Relaxed structures: MgCdZnO3

Films of MgCdZnO3 with (11-20) faces were cut to different thicknesses. Each has the bulk's composition, and bare surfaces. The in-plane lattice was held at the bulk's, and all atoms relaxed.

The (11-20) surface of MgCdZnO3 (P3m1), 7.8 Å film, relaxed in PBE:
30
Lattice="7.7927 0 0 0 5.4345 0 0 0 19.2752" pbc="T T F"
Zn 5.603 0.16 5.399
O 6.6 1.621 5.439
O 4.469 4.22 5.415
Cd 2.645 5.284 6.169
Zn 5.18 2.732 6.457
O 1.095 3.948 6.627
Mg 0.053 2.302 6.712
O 3.769 1.476 6.926
O 6.461 3.147 8.004
O 0.939 1.126 8.057
Cd 2.549 2.843 8.063
Mg 7.76 4.76 8.156
O 6.643 0.19 9.638
Cd 2.344 0.253 9.638
Mg 7.425 2.005 9.638
O 0.96 3.721 9.638
O 3.657 4.005 9.638
Zn 5.514 4.104 9.638
Mg 7.76 4.76 11.119
O 0.939 1.126 11.218
Cd 2.549 2.843 11.212
O 6.461 3.147 11.271
O 3.769 1.476 12.349
Mg 0.053 2.302 12.563
O 1.095 3.948 12.648
Zn 5.18 2.732 12.818
Cd 2.645 5.284 13.106
O 6.6 1.621 13.836
Zn 5.603 0.16 13.876
O 4.469 4.22 13.86
